Crystal record: NaBr3 (P-1)

This crystal was derived from KBr3 (P-1) by replacing K by Na.

We optimised the atoms and lattice with plane-wave HSE06 in our DFT code, keeping the symmetry. We then ran G0W0@PBE (VASP) on the result. For comparison we relaxed it with r2SCAN (our DFT code) and r2SCAN+SOC (our DFT code).

Computing times, on virtual CPUs of a shared AMD EPYC server
Method | k-points | One run
HSE06 (our DFT code) | 5×5×4 | 50 s on 4 CPUs
r2SCAN (our DFT code) | 5×5×4 | 54 s on 1 CPU
MS-PBEl (VASP) | 5×5×4 | not given
r2SCAN+SOC (our DFT code) | 5×5×4 | 63 s on 2 CPUs
B1WC (VASP) | 3×3×2 | not given
G0W0@PBE (VASP) | 2×3×2 | not given
evGW0@r2SCAN (VASP) | 2×2×2 | not given
One run is the wall time to compute the 8-atom cell from scratch, at fixed geometry with those k-points, plus any analysis of its bands, orbitals and charges, which differs between methods. Semilocal runs correct the energies, forces and stresses of B1WC (VASP) for a coarse k-mesh, and a single run's time leaves them out.

The cell's proportions changed by 28% as it relaxed. The G0W0@PBE k-mesh misses a band edge, which was reached by a step of 0.10 eV along the r2SCAN bands. The formation energy's elemental references include the Br2 molecule.

Triclinic, P-1 (No. 2), with a = 5.886 Å, b = 7.420 Å, c = 7.606 Å, α = 110.4°, β = 102.3°, γ = 102.9°
Na 2i (0.336, 0.243, 0.575)
Br 2i (0.484, 0.298, 0.230), 2i (0.163, 0.255, 0.940), 2i (0.162, 0.793, 0.390)

Na has 6 Br at 2.96 to 3.13 Å.

At 0 K, HSE06 finds no imaginary vibration at the zone centre.

Method | Band gap (eV) | Formation energy (eV/atom) | Volume per atom (Å³) | Highest TO phonon at Γ (cm⁻¹)
HSE06 | 3.03 | −0.889 | 35.97 | 206
G0W0@PBE | 4.14 | n/a | n/a | n/a
r2SCAN | 2.01 | −1.015 | 33.41 | 193
r2SCAN+SOC | 1.88 | −1.014 | 33.41 | n/a

In HSE06 the gap is direct. The self-consistent evGW0@r2SCAN in the program VASP gives a band gap of 4.68 eV. Local-orbital PBEsol+D3 in the program SIESTA has no result, as its relaxation didn't settle in 14 steps. Local-orbital LDA in the program CP2K has no result, as its relaxation didn't settle in 14 steps.